TiNi2Al5 (Cm)

The starting structure is that of Al (Fm-3m), with 1/8 of the Al replaced by Ti and 1/4 of the Al replaced by Ni in one ordered arrangement.

The geometry is from r2SCAN (our DFT code, 500 eV cutoff) under symmetry constraints. Values from the hybrid HSE06 (our DFT code), the machine-learned potential SevenNet-l3i5 and the hybrid HSE12s (our DFT code) follow a separate relaxation.

Computing times, on virtual CPUs of a shared AMD EPYC server
Method | k-points | One run
r2SCAN (our DFT code) | 14×9×14 | 3.1 min on 2 CPUs
r2SCAN (VASP) | 14×9×14 | not given
TM (VASP) | 14×9×14 | not given
r2SCAN+rVV10 (our DFT code) | 14×9×14 | 1.9 min on 2 CPUs
HSE06 (our DFT code) | 11×7×11 | 73 s on 12 CPUs
HSE12s (our DFT code) | 11×7×11 | 86 s on 12 CPUs
SevenNet-l3i5 | n/a | under 1 s on 1 CPU
One run is the wall time to compute the 8-atom cell from scratch, at fixed geometry with those k-points, plus any analysis of its bands, orbitals and charges, which differs between methods.

A machine-learned potential finds that this structure, once disturbed, distorts and gains at least 25 meV per atom. The properties listed below are for a state with no moment on Ni. HSE06 tends to make a metal's bands too wide and its moments too large, so a GGA is often nearer to measurement. HSE12s tends to make a metal's bands too wide and its moments too large, so a GGA is often nearer to measurement. HSE12s is a refit of the screened hybrid HSE06, with more exact exchange of half the range. The density of states is a broadened average over interpolated bands, and can be 20% or more from the value at the Fermi level itself.

Monoclinic, Cm (No. 8), with a = 18.412 Å, b = 2.852 Å, c = 4.291 Å, β = 98.1°
Al 2a (0.5027, 0, 0.579), 2a (0.7752, 0, 0.737), 2a (0.5975, 0, 0.129), 2a (0.2336, 0, 0.209), 2a (0.8762, 0, 0.307)
Ti 2a (0.1381, 0, 0.651)
Ni 2a (0.9923, 0, 0.078), 2a (0.3843, 0, 0.809)

At 0 K, SevenNet-l3i5 finds it unstable against strain.

Property | r2SCAN | HSE06 | SevenNet-l3i5 | HSE12s
Formation energy (eV/atom) | −0.367 | −0.387 | −0.406 | n/a
Volume per atom (Å³) | 13.95 | 14.01 | 14.12 | 13.94
Density of states at E_F (states/eV per atom) | 0.42 | 0.29 | n/a | 0.30

It has no band gap in r2SCAN. It has none in HSE06 or HSE12s either.